Relaxed structures: ScGaN2

Hydrostatic pressure was applied to ScGaN2. The atoms and the lattice relaxed at each pressure.

ScGaN2 (R-3m), relaxed in PBEsol (VASP):
{"group": "R-3m", "cell": {"a": 3.109, "c": 14.773}, "sites": [["Ga", "3a", 0, 0, 0], ["N", "6c", 0, 0, 0.2532], ["Sc", "3b", 0, 0, 0.5]]}

ScGaN2 (R-3m), at 4 GPa, relaxed in PBEsol (VASP):
{"group": "R-3m", "cell": {"a": 3.091, "c": 14.681}, "sites": [["Ga", "3a", 0, 0, 0], ["N", "6c", 0, 0, 0.2533], ["Sc", "3b", 0, 0, 0.5]]}

ScGaN2 (R-3m), at 8 GPa, relaxed in PBEsol (VASP):
{"group": "R-3m", "cell": {"a": 3.075, "c": 14.595}, "sites": [["Ga", "3a", 0, 0, 0], ["N", "6c", 0, 0, 0.2534], ["Sc", "3b", 0, 0, 0.5]]}

ScGaN2 (R-3m), at 16 GPa, relaxed in PBEsol (VASP):
{"group": "R-3m", "cell": {"a": 3.046, "c": 14.441}, "sites": [["Ga", "3a", 0, 0, 0], ["N", "6c", 0, 0, 0.2535], ["Sc", "3b", 0, 0, 0.5]]}
